Relaxed structures: LaZn

Biaxial strain was applied to LaZn in the (110) plane. Positive strain is tensile. The atoms and the rest of the lattice relaxed, so that the only stress is the imposed one.

LaZn (Pm-3m), -0.5% biaxial strain in the (110) plane, relaxed in PBEsol (our DFT code):
{"group": "Cmmm", "cell": {"a": 5.191, "b": 5.234, "c": 3.671}, "sites": [["La", "2a", 0, 0, 0], ["Zn", "2c", 0, 0.5, 0.5]]}

LaZn (Pm-3m), -0.5% biaxial strain in the (110) plane, relaxed in revPBE (SIESTA):
{"group": "Cmmm", "cell": {"a": 5.354, "b": 5.394, "c": 3.786}, "sites": [["La", "2a", 0, 0, 0], ["Zn", "2c", 0, 0.5, 0.5]]}

LaZn (Pm-3m), -1% biaxial strain in the (110) plane, relaxed in PBEsol (our DFT code):
{"group": "Cmmm", "cell": {"a": 5.165, "b": 5.251, "c": 3.652}, "sites": [["La", "2a", 0, 0, 0], ["Zn", "2c", 0, 0.5, 0.5]]}

LaZn (Pm-3m), -1% biaxial strain in the (110) plane, relaxed in revPBE (SIESTA):
{"group": "Cmmm", "cell": {"a": 5.327, "b": 5.407, "c": 3.767}, "sites": [["La", "2a", 0, 0, 0], ["Zn", "2c", 0, 0.5, 0.5]]}

LaZn (Pm-3m), -1.5% biaxial strain in the (110) plane, relaxed in PBEsol (our DFT code):
{"group": "Cmmm", "cell": {"a": 5.139, "b": 5.268, "c": 3.634}, "sites": [["La", "2a", 0, 0, 0], ["Zn", "2c", 0, 0.5, 0.5]]}

LaZn (Pm-3m), -1.5% biaxial strain in the (110) plane, relaxed in revPBE (SIESTA):
{"group": "Cmmm", "cell": {"a": 5.3, "b": 5.422, "c": 3.748}, "sites": [["La", "2a", 0, 0, 0], ["Zn", "2c", 0, 0.5, 0.5]]}

LaZn (Pm-3m), -1.5% biaxial strain in the (110) plane, other dimensions held, relaxed in PBEsol (our DFT code):
{"group": "Cmmm", "cell": {"a": 5.139, "b": 5.218, "c": 3.634}, "sites": [["La", "2a", 0, 0, 0], ["Zn", "2c", 0, 0.5, 0.5]]}

LaZn (Pm-3m), -1.5% biaxial strain in the (110) plane, other dimensions held, relaxed in revPBE (SIESTA):
{"group": "Cmmm", "cell": {"a": 5.3, "b": 5.381, "c": 3.748}, "sites": [["La", "2a", 0, 0, 0], ["Zn", "2c", 0, 0.5, 0.5]]}
